Computed properties of Y5CSe4 (I4/m)

This crystal was derived from La5CSe4 (I4) by replacing La by Y.

How was it computed?
Structure relaxed by r2SCAN in a DFT program. Relaxed separately: PBEsol and the machine-learned potential SevenNet-0.

Computing times, on virtual CPUs of a shared AMD EPYC server
Method | k-points | One run
r2SCAN | 6×6×6 | 40 s on 1 CPU
PBEsol | 6×6×6 | 41 s on 1 CPU
r2SCAN+SOC | 6×6×6 | 67 s on 4 CPUs
HSE06 | 6×6×6 | 65 s on 8 CPUs
SevenNet-0 | n/a | under 1 s on 1 CPU
One run is the wall time to compute the 10-atom cell from scratch, at fixed geometry with those k-points, plus any analysis of its bands, orbitals and charges, which differs between methods.

The formation energy's elemental references include diamond-cubic C. The density of states is a broadened average over interpolated bands, and can be 20% or more from the value at the Fermi level itself.

What does the calculation predict?
Property | r2SCAN | PBEsol | SevenNet-0
Formation energy (eV/atom) | −1.808 | −1.620 | −1.609
Volume per atom (Å³) | 22.61 | 21.75 | 22.78
Bulk modulus (GPa) | 82 | 87 | 73
Density of states at E_F (states/eV per atom) | 0.44 | 0.43 | n/a
Shear modulus (GPa) | 50 | 50 | 37
Debye temperature from elasticity (K) | 347 | 347 | 302
Highest phonon at Γ (cm⁻¹) | n/a | 414 | 381

It has no band gap in r2SCAN, and the states at the Fermi level are mainly Y d. It has none in HSE06 either.

What is known of its stability?
At 0 K, PBEsol finds no imaginary vibration at the zone centre, though SevenNet-0 finds it unstable, with imaginary vibration at the zone centre (down to 95i cm⁻¹).

Where are the atoms?
The crystal is tetragonal (I4/m). Its primitive cell in extended XYZ format, in Å:
10
Lattice="-4.4745 4.4745 2.8227 4.4745 -4.4745 2.8227 4.4745 4.4745 -2.8227" pbc="T T T"
C 0 0 2.978
Se 2.731 0.824 0.155
Se 0.824 6.218 0.155
Se 1.743 3.651 2.978
Se 3.651 -1.743 2.978
Y 0 0 0.155
Y 2.338 0.81 2.978
Y 5.284 2.137 0.155
Y 2.137 3.665 0.155
Y -0.81 2.338 2.978